Relaxed structures: Ba4Au2AsP

In Ba4Au2AsP, one Au atom in 8 (site 1 of 2) was replaced by Cu or Cd. All runs used one cell of 32 atoms, in which the atoms and the lattice relaxed.

Ba4Au2AsP (P2/m), relaxed in r2SCAN+SOC:
{"group": "P2/m", "cell": {"a": 8.085, "b": 4.759, "c": 8.248, "beta": 109.94}, "sites": [["As", "1e", 0.5, 0.5, 0], ["Au", "1a", 0, 0, 0], ["Au", "1f", 0, 0.5, 0.5], ["Ba", "2m", 0.2762, 0, 0.7547], ["Ba", "2n", 0.2774, 0.5, 0.2627], ["P", "1g", 0.5, 0, 0.5]]}

Cu substituting for Au (site 1 of 2) in Ba4Au2AsP (P2/m), 1 in 8, relaxed in r2SCAN:
{"group": "C2/m", "cell": {"a": 18.806, "b": 9.52, "c": 13.394, "beta": 91.01}, "sites": [["As", "8j", 0.1252, 0.25, 0.2501], ["Au", "2b", 0, 0.5, 0], ["Au", "4i", 0.2499, 0, 0.5], ["Au", "8j", 0.1247, 0.25, 0.7502], ["Ba", "4i", 0.0083, 0, 0.2616], ["Ba", "4i", 0.0083, 0.5, 0.261], ["Ba", "4i", 0.2421, 0, 0.239], ["Ba", "4i", 0.2423, 0.5, 0.2391], ["Ba", "8j", 0.1147, 0.2502, 0.4924], ["Ba", "8j", 0.1356, 0.2506, 0.0078], ["Cu", "2a", 0, 0, 0], ["P", "2c", 0, 0, 0.5], ["P", "2d", 0, 0.5, 0.5], ["P", "4i", 0.2498, 0, 0.9999]]}

Cu substituting for Au (site 1 of 2) in Ba4Au2AsP (P2/m), 1 in 8, relaxed in PBEsol:
{"group": "C2/m", "cell": {"a": 18.346, "b": 9.385, "c": 13.142, "beta": 91.86}, "sites": [["As", "8j", 0.1248, 0.2499, 0.2498], ["Au", "2b", 0, 0.5, 0], ["Au", "4i", 0.25, 0, 0.4999], ["Au", "8j", 0.125, 0.2499, 0.7501], ["Ba", "4i", 0.0062, 0, 0.2599], ["Ba", "4i", 0.0062, 0.5, 0.2595], ["Ba", "4i", 0.2436, 0, 0.2403], ["Ba", "4i", 0.2437, 0.5, 0.2405], ["Ba", "8j", 0.1162, 0.2501, 0.494], ["Ba", "8j", 0.1339, 0.2505, 0.0058], ["Cu", "2a", 0, 0, 0], ["P", "2c", 0, 0, 0.5], ["P", "2d", 0, 0.5, 0.5], ["P", "4i", 0.2497, 0, 0.9999]]}

Cu substituting for Au (site 1 of 2) in Ba4Au2AsP (P2/m), 1 in 8, relaxed in r2SCAN+SOC:
{"group": "C2/m", "cell": {"a": 18.767, "b": 9.518, "c": 13.379, "beta": 91.16}, "sites": [["As", "8j", 0.1251, 0.25, 0.2501], ["Au", "2b", 0, 0.5, 0], ["Au", "4i", 0.2499, 0, 0.4999], ["Au", "8j", 0.1248, 0.25, 0.7502], ["Ba", "4i", 0.0079, 0.5, 0.2607], ["Ba", "4i", 0.0079, 0, 0.2614], ["Ba", "4i", 0.2423, 0, 0.2392], ["Ba", "4i", 0.2425, 0.5, 0.2394], ["Ba", "8j", 0.115, 0.2502, 0.4927], ["Ba", "8j", 0.1353, 0.2508, 0.0075], ["Cu", "2a", 0, 0, 0], ["P", "2c", 0, 0, 0.5], ["P", "2d", 0, 0.5, 0.5], ["P", "4i", 0.2496, 0, 0.9999]]}

Cu substituting for Au (site 1 of 2) in Ba4Au2AsP (P2/m), 1 in 8, relaxed in HSE06:
{"group": "C2/m", "cell": {"a": 19.138, "b": 9.512, "c": 13.494, "beta": 90.4}, "sites": [["As", "8j", 0.1254, 0.2501, 0.7497], ["Au", "2b", 0, 0.5, 0], ["Au", "4i", 0.2499, 0, 0.5001], ["Au", "8j", 0.1244, 0.2499, 0.2494], ["Ba", "4i", 0.0107, 0.5, 0.7368], ["Ba", "4i", 0.0108, 0, 0.7358], ["Ba", "4i", 0.24, 0, 0.7633], ["Ba", "4i", 0.2403, 0.5, 0.763], ["Ba", "8j", 0.1122, 0.2502, 0.5093], ["Ba", "8j", 0.1382, 0.251, 0.99], ["Cu", "2a", 0, 0, 0], ["P", "2c", 0, 0, 0.5], ["P", "2d", 0, 0.5, 0.5], ["P", "4i", 0.2496, 0, 0.0001]]}

Cd substituting for Au (site 1 of 2) in Ba4Au2AsP (P2/m), 1 in 8, relaxed in r2SCAN:
{"group": "C2/m", "cell": {"a": 18.916, "b": 9.525, "c": 13.442, "beta": 90.63}, "sites": [["As", "8j", 0.1233, 0.2501, 0.248], ["Au", "2b", 0, 0.5, 0], ["Au", "4i", 0.2491, 0, 0.4982], ["Au", "8j", 0.1263, 0.2514, 0.7504], ["Ba", "4i", 0.0059, 0, 0.2695], ["Ba", "4i", 0.0064, 0.5, 0.2606], ["Ba", "4i", 0.2389, 0, 0.2374], ["Ba", "4i", 0.2425, 0.5, 0.2431], ["Ba", "8j", 0.115, 0.2527, 0.4916], ["Ba", "8j", 0.1389, 0.2644, 0.0073], ["Cd", "2a", 0, 0, 0], ["P", "2c", 0, 0, 0.5], ["P", "2d", 0, 0.5, 0.5], ["P", "4i", 0.2427, 0, 0.9964]]}

Cd substituting for Au (site 1 of 2) in Ba4Au2AsP (P2/m), 1 in 8, relaxed in PBEsol:
{"group": "C2/m", "cell": {"a": 18.466, "b": 9.384, "c": 13.192, "beta": 91.3}, "sites": [["As", "8j", 0.1221, 0.2497, 0.2467], ["Au", "2b", 0, 0.5, 0], ["Au", "4i", 0.249, 0, 0.4968], ["Au", "8j", 0.1274, 0.2518, 0.75], ["Ba", "4i", 0.0029, 0, 0.2684], ["Ba", "4i", 0.0038, 0.5, 0.2596], ["Ba", "4i", 0.2395, 0, 0.2372], ["Ba", "4i", 0.2433, 0.5, 0.2456], ["Ba", "8j", 0.1165, 0.2526, 0.4927], ["Ba", "8j", 0.1376, 0.2668, 0.0049], ["Cd", "2a", 0, 0, 0], ["P", "2c", 0, 0, 0.5], ["P", "2d", 0, 0.5, 0.5], ["P", "4i", 0.2407, 0, 0.9947]]}

Cd substituting for Au (site 1 of 2) in Ba4Au2AsP (P2/m), 1 in 8, relaxed in r2SCAN+SOC:
{"group": "C2/m", "cell": {"a": 18.874, "b": 9.521, "c": 13.43, "beta": 90.73}, "sites": [["As", "8j", 0.1235, 0.25, 0.248], ["Au", "2b", 0, 0.5, 0], ["Au", "4i", 0.2491, 0, 0.498], ["Au", "8j", 0.126, 0.2514, 0.7508], ["Ba", "4i", 0.0058, 0, 0.2696], ["Ba", "4i", 0.0063, 0.5, 0.2605], ["Ba", "4i", 0.2394, 0, 0.2374], ["Ba", "4i", 0.2431, 0.5, 0.2436], ["Ba", "8j", 0.1153, 0.2528, 0.4921], ["Ba", "8j", 0.1388, 0.2651, 0.0073], ["Cd", "2a", 0, 0, 0], ["P", "2c", 0, 0, 0.5], ["P", "2d", 0, 0.5, 0.5], ["P", "4i", 0.2423, 0, 0.9961]]}
